Relaxed structures: Sc2V3O8

In Sc2V3O8, one O atom in 16 (next to 1 Sc and 2 V) was replaced by N, F or Cl. All runs used one cell of 26 atoms, in which the atoms and the lattice relaxed.

N substituting for O (next to 1 Sc and 2 V) in Sc2V3O8 (C2/m), 1 in 16, spin-polarized, relaxed in r2SCAN:
26
Lattice="0 -5.8014 0 -5.3257 -2.9007 -0.0329 3.4957 0 -9.0625" pbc="T T T"
O 2.122 -4.492 -8.66
O 2.122 -1.31 -8.66
Sc 0.386 -5.801 -8.313
O -1.406 -5.801 -7.186
O -1.464 -2.901 -7.212
V 2.579 -4.172 -6.789
V 2.579 -1.63 -6.789
N 1.309 -2.901 -6.489
O 1.357 -5.801 -6.429
Sc -0.486 -2.901 -5.312
O -2.179 -7.378 -4.989
O -2.179 -4.224 -4.989
V 1.691 -5.801 -4.495
O 0.259 -4.455 -4.138
O 0.259 -1.347 -4.138
Sc -1.422 -5.801 -3.825
O -3.141 -5.801 -2.705
O -3.172 -2.901 -2.635
V -4.446 -7.148 -2.293
V -4.446 -4.454 -2.293
O -0.393 -5.801 -1.921
O -0.419 -2.901 -1.845
Sc -2.14 -2.901 -0.722
O -3.825 -7.355 -0.409
O -3.825 -4.247 -0.409
V -5.26 -2.901 -0.065

N substituting for O (next to 1 Sc and 2 V) in Sc2V3O8 (C2/m), 1 in 16, spin-polarized, relaxed in PBEsol:
26
Lattice="0 -5.7668 0 -5.2937 -2.8834 -0.0435 3.4561 0 -8.9983" pbc="T T T"
O 2.108 -4.466 -8.606
O 2.108 -1.301 -8.606
Sc 0.378 -5.767 -8.246
O -1.463 -2.883 -7.173
O -1.401 -5.767 -7.128
V 2.547 -4.15 -6.744
V 2.547 -1.616 -6.744
N 1.273 -2.883 -6.452
O 1.34 -5.767 -6.382
Sc -0.509 -2.883 -5.293
O -2.188 -7.337 -4.953
O -2.188 -4.197 -4.953
V 1.668 -5.767 -4.444
O 0.25 -4.422 -4.113
O 0.25 -1.345 -4.113
Sc -1.416 -5.767 -3.812
O -3.14 -5.767 -2.705
O -3.14 -2.883 -2.604
V -4.425 -7.113 -2.289
V -4.425 -4.421 -2.289
O -0.412 -5.767 -1.934
O -0.413 -2.883 -1.824
Sc -2.137 -2.883 -0.716
O -3.8 -7.305 -0.414
O -3.8 -4.229 -0.414
V -5.226 -2.883 -0.094

F substituting for O (next to 1 Sc and 2 V) in Sc2V3O8 (C2/m), 1 in 16, spin-polarized, relaxed in r2SCAN:
26
Lattice="0 -5.825 0 -5.3049 -2.9125 -0.0214 3.5012 0 -9.2016" pbc="T T T"
O 2.068 -4.478 -8.776
O 2.068 -1.347 -8.776
Sc 0.357 -5.825 -8.457
O -1.364 -5.825 -7.294
O -1.301 -2.912 -7.285
V -2.581 -7.258 -6.952
V -2.581 -4.392 -6.952
O 1.39 -5.825 -6.577
F 1.29 -2.912 -6.473
Sc -0.477 -2.912 -5.288
O -2.146 -7.397 -5.031
O -2.146 -4.253 -5.031
V 1.713 -5.825 -4.611
O 0.298 -4.473 -4.2
O 0.298 -1.352 -4.2
Sc -1.413 -5.825 -3.848
O -3.13 -5.825 -2.725
O -3.201 -2.912 -2.668
V 0.864 -4.255 -2.289
V 0.864 -1.57 -2.289
O -0.398 -5.825 -1.958
O -0.469 -2.912 -1.922
Sc -2.168 -2.912 -0.774
O -3.869 -7.382 -0.435
O -3.869 -4.268 -0.435
V 0.01 -5.825 -0.031

F substituting for O (next to 1 Sc and 2 V) in Sc2V3O8 (C2/m), 1 in 16, spin-polarized, relaxed in PBEsol:
26
Lattice="0 -5.7477 0 -5.2958 -2.8739 -0.0681 3.4138 0 -9.0909" pbc="T T T"
O 1.978 -4.416 -8.689
O 1.978 -1.332 -8.689
Sc 0.297 -5.748 -8.382
O -1.437 -5.748 -7.262
O -1.346 -2.874 -7.237
V -2.632 -7.183 -6.921
V -2.632 -4.312 -6.921
O 1.298 -5.748 -6.467
F 1.232 -2.874 -6.423
Sc -0.55 -2.874 -5.247
O -2.197 -7.293 -5.003
O -2.197 -4.202 -5.003
V 1.663 -5.748 -4.506
O 0.244 -4.403 -4.163
O 0.244 -1.345 -4.163
Sc -1.427 -5.748 -3.832
O -3.139 -5.748 -2.739
O -3.175 -2.874 -2.67
V 0.852 -4.204 -2.277
V 0.852 -1.544 -2.277
O -0.42 -5.748 -1.94
O -0.457 -2.874 -1.889
Sc -2.182 -2.874 -0.782
O -3.864 -7.282 -0.466
O -3.864 -4.213 -0.466
V 0.001 -5.748 -0.04

Cl substituting for O (next to 1 Sc and 2 V) in Sc2V3O8 (C2/m), 1 in 16, spin-polarized, relaxed in r2SCAN:
26
Lattice="0 -5.9051 0 -5.465 -2.9525 0.0739 3.7731 0 -9.1187" pbc="T T T"
O 2.398 -4.575 -8.76
O 2.398 -1.331 -8.76
Sc 0.578 -5.905 -8.331
O -1.21 -5.905 -7.116
O -1.264 -2.953 -7.083
V -2.449 -7.353 -6.84
V -2.449 -4.457 -6.84
Cl 1.215 -2.953 -6.66
O 1.661 -5.905 -6.55
Sc -0.591 -2.953 -4.953
O -2.202 -7.493 -4.858
O -2.202 -4.317 -4.858
V 1.765 -5.905 -4.577
O 0.324 -4.575 -4.138
O 0.324 -1.33 -4.138
Sc -1.437 -5.905 -3.737
O -3.209 -5.905 -2.592
O -3.271 -2.953 -2.555
V -4.521 -7.264 -2.177
V -4.521 -4.546 -2.177
O -0.442 -2.953 -1.951
O -0.309 -5.905 -1.927
Sc -2.162 -2.953 -0.738
O -3.924 -7.5 -0.302
O -3.924 -4.31 -0.302
V -5.388 -2.953 0.044
